Relaxed structures: AuCuAl4

A uniaxial stress strained AuCuAl4 along [100]. Positive strain is tensile. Indices refer to the conventional cell of the ordered crystal (Cccm). On the tetragonal axes of the simpler crystal in which Cu and Au aren't told apart, [100] is of the type <001>. The atoms and the rest of the lattice relaxed, so that the only stress is the imposed one.

AuCuAl4 (Cccm), -2.4% uniaxial strain along [100], relaxed in PBEsol (VASP):
{"group": "Cccm", "cell": {"a": 4.914, "b": 8.794, "c": 8.679}, "sites": [["Al", "8k", 0.25, 0.25, 0.1536], ["Al", "8l", 0.2315, 0.4017, 0.5], ["Au", "4a", 0, 0, 0.25], ["Cu", "4b", 0, 0.5, 0.25]]}

AuCuAl4 (Cccm), -1.2% uniaxial strain along [100], relaxed in PBEsol (VASP):
{"group": "Cccm", "cell": {"a": 4.974, "b": 8.777, "c": 8.652}, "sites": [["Al", "8k", 0.25, 0.25, 0.1543], ["Al", "8l", 0.2304, 0.402, 0.5], ["Au", "4a", 0, 0, 0.25], ["Cu", "4b", 0, 0.5, 0.25]]}

AuCuAl4 (Cccm), +1.2% uniaxial strain along [100], relaxed in PBEsol (VASP):
{"group": "Cccm", "cell": {"a": 5.095, "b": 8.701, "c": 8.597}, "sites": [["Al", "8k", 0.25, 0.25, 0.1555], ["Al", "8l", 0.2278, 0.403, 0.5], ["Au", "4a", 0, 0, 0.25], ["Cu", "4b", 0, 0.5, 0.25]]}

AuCuAl4 (Cccm), +2.4% uniaxial strain along [100], relaxed in PBEsol (VASP):
{"group": "Cccm", "cell": {"a": 5.155, "b": 8.66, "c": 8.566}, "sites": [["Al", "8k", 0.25, 0.25, 0.1564], ["Al", "8l", 0.2266, 0.4037, 0.5], ["Au", "4a", 0, 0, 0.25], ["Cu", "4b", 0, 0.5, 0.25]]}

AuCuAl4 (Cccm), +2.4% uniaxial strain along [100], other dimensions held, relaxed in PBEsol (VASP):
{"group": "Cccm", "cell": {"a": 5.155, "b": 8.745, "c": 8.628}, "sites": [["Al", "8k", 0.25, 0.25, 0.1563], ["Al", "8l", 0.2273, 0.4033, 0.5], ["Au", "4a", 0, 0, 0.25], ["Cu", "4b", 0, 0.5, 0.25]]}
